Relaxed structures: Ta4FePt

One point defect at a time was put into Ta4FePt: Fe vacancy; Pt-on-Ta antisite; Pt vacancy. The perfect cell has 24 atoms. Its lattice was held, and the atoms relaxed.

Ta4FePt (P4/mcc), relaxed in PBEsol:
{"group": "P4/mcc", "cell": {"a": 6.182, "c": 5.104}, "sites": [["Fe", "2a", 0, 0, 0.25], ["Pt", "2c", 0.5, 0.5, 0.25], ["Ta", "8m", 0.1466, 0.328, 0]]}

Ta4FePt (P4/mcc), relaxed in r2SCAN+rVV10:
{"group": "P4/mcc", "cell": {"a": 6.19, "c": 5.129}, "sites": [["Fe", "2a", 0, 0, 0.25], ["Pt", "2c", 0.5, 0.5, 0.25], ["Ta", "8m", 0.1468, 0.3271, 0]]}

A neutral Fe vacancy in Ta4FePt (P4/mcc), 24-atom cell, relaxed in r2SCAN:
{"group": "I422", "cell": {"a": 8.779, "c": 10.288}, "sites": [["Fe", "2a", 0, 0, 0], ["Fe", "4e", 0, 0, 0.2503], ["Pt", "4c", 0, 0.5, 0], ["Pt", "4d", 0, 0.5, 0.25], ["Ta", "16k", 0.0869, 0.2312, 0.6256], ["Ta", "16k", 0.0934, 0.2397, 0.1223]]}

A neutral Fe vacancy in Ta4FePt (P4/mcc), 24-atom cell, relaxed in PBEsol:
{"group": "I422", "cell": {"a": 8.743, "c": 10.207}, "sites": [["Fe", "2a", 0, 0, 0], ["Fe", "4e", 0, 0, 0.2481], ["Pt", "4c", 0, 0.5, 0], ["Pt", "4d", 0, 0.5, 0.25], ["Ta", "16k", 0.0861, 0.2311, 0.6256], ["Ta", "16k", 0.0952, 0.2402, 0.122]]}

A neutral Fe vacancy in Ta4FePt (P4/mcc), 24-atom cell, relaxed in r2SCAN+rVV10:
{"group": "I422", "cell": {"a": 8.754, "c": 10.258}, "sites": [["Fe", "2a", 0, 0, 0], ["Fe", "4e", 0, 0, 0.2502], ["Pt", "4c", 0, 0.5, 0], ["Pt", "4d", 0, 0.5, 0.25], ["Ta", "16k", 0.0869, 0.2313, 0.6255], ["Ta", "16k", 0.0936, 0.2397, 0.1224]]}

A neutral Pt-on-Ta antisite in Ta4FePt (P4/mcc), 24-atom cell, relaxed in r2SCAN:
24
Lattice="6.2075 0 5.1439 0 6.2075 5.1439 0 -6.2075 5.1439" pbc="T T T"
Ta 0.932 -1.994 2.512
Ta 1.991 0.963 2.482
Pt 0.819 -4.169 5.144
Ta 2.039 -0.862 5.144
Ta 4.17 0.91 5.144
Ta 0.932 2.02 5.144
Pt 3.075 -3.062 6.418
Fe 6.154 -0.067 6.418
Pt 3.151 3.096 6.427
Ta 4.183 -0.91 7.727
Ta 0.932 -1.994 7.775
Ta 1.991 0.963 7.806
Ta 5.308 2.038 7.761
Pt 3.151 -3.112 9.005
Fe 6.204 -0.027 9.002
Pt 3.075 3.145 9.014
Ta 5.387 -2.103 10.288
Ta 2.065 -0.92 10.288
Ta 4.205 0.915 10.288
Ta 5.29 4.133 10.288
Fe 6.204 -0.027 11.574
Ta 4.183 -0.91 12.849
Ta 5.308 2.038 12.815
Fe 6.154 -0.067 14.157

A neutral Pt-on-Ta antisite in Ta4FePt (P4/mcc), 24-atom cell, relaxed in PBEsol:
24
Lattice="6.1819 0 5.1036 0 6.1819 5.1036 0 -6.1819 5.1036" pbc="T T T"
Ta 0.923 -1.995 2.498
Ta 1.993 0.95 2.468
Pt 0.822 -4.147 5.104
Ta 2.036 -0.856 5.104
Ta 4.155 0.902 5.104
Ta 0.926 2.018 5.104
Pt 3.062 -3.056 6.368
Fe 6.139 -0.047 6.37
Pt 3.131 3.08 6.377
Ta 0.923 -1.995 7.71
Ta 4.156 -0.907 7.665
Ta 1.993 0.95 7.74
Ta 5.289 2.034 7.697
Pt 3.131 -3.102 8.934
Fe 6.18 -0.021 8.933
Pt 3.062 3.126 8.943
Ta 5.359 -2.099 10.207
Ta 2.057 -0.914 10.207
Ta 4.175 0.906 10.207
Ta 5.267 4.115 10.207
Fe 6.18 -0.021 11.482
Ta 4.156 -0.907 12.749
Ta 5.289 2.034 12.717
Fe 6.139 -0.047 14.044

A neutral Pt-on-Ta antisite in Ta4FePt (P4/mcc), 24-atom cell, relaxed in r2SCAN+rVV10:
24
Lattice="6.19 0 5.1291 0 6.19 5.1291 0 -6.19 5.1291" pbc="T T T"
Ta 0.929 -1.991 2.507
Ta 1.988 0.959 2.476
Pt 0.82 -4.156 5.129
Ta 2.034 -0.86 5.129
Ta 4.159 0.907 5.129
Ta 0.929 2.015 5.129
Pt 3.066 -3.055 6.399
Fe 6.139 -0.064 6.4
Pt 3.141 3.087 6.409
Ta 4.169 -0.907 7.704
Ta 5.294 2.034 7.737
Ta 0.929 -1.991 7.751
Ta 1.988 0.959 7.783
Pt 3.141 -3.103 8.979
Fe 6.185 -0.026 8.976
Pt 3.066 3.135 8.988
Ta 5.37 -2.098 10.258
Ta 2.06 -0.916 10.258
Ta 4.19 0.913 10.258
Ta 5.275 4.121 10.258
Fe 6.185 -0.026 11.541
Ta 4.169 -0.907 12.813
Ta 5.294 2.034 12.78
Fe 6.139 -0.064 14.117

A neutral Pt vacancy in Ta4FePt (P4/mcc), 24-atom cell, relaxed in r2SCAN:
{"group": "I422", "cell": {"a": 8.779, "c": 10.288}, "sites": [["Fe", "4c", 0, 0.5, 0], ["Fe", "4d", 0, 0.5, 0.25], ["Pt", "2b", 0, 0, 0.5], ["Pt", "4e", 0, 0, 0.243], ["Ta", "16k", 0.0879, 0.2593, 0.876], ["Ta", "16k", 0.0911, 0.2644, 0.3763]]}

A neutral Pt vacancy in Ta4FePt (P4/mcc), 24-atom cell, relaxed in PBEsol:
{"group": "I422", "cell": {"a": 8.743, "c": 10.207}, "sites": [["Fe", "4c", 0, 0.5, 0], ["Fe", "4d", 0, 0.5, 0.25], ["Pt", "2b", 0, 0, 0.5], ["Pt", "4e", 0, 0, 0.2435], ["Ta", "16k", 0.0882, 0.2578, 0.8766], ["Ta", "16k", 0.0919, 0.2642, 0.3764]]}

A neutral Pt vacancy in Ta4FePt (P4/mcc), 24-atom cell, relaxed in r2SCAN+rVV10:
{"group": "I422", "cell": {"a": 8.754, "c": 10.258}, "sites": [["Fe", "4c", 0, 0.5, 0], ["Fe", "4d", 0, 0.5, 0.25], ["Pt", "2b", 0, 0, 0.5], ["Pt", "4e", 0, 0, 0.2431], ["Ta", "16k", 0.0881, 0.2588, 0.8763], ["Ta", "16k", 0.0911, 0.2643, 0.3762]]}
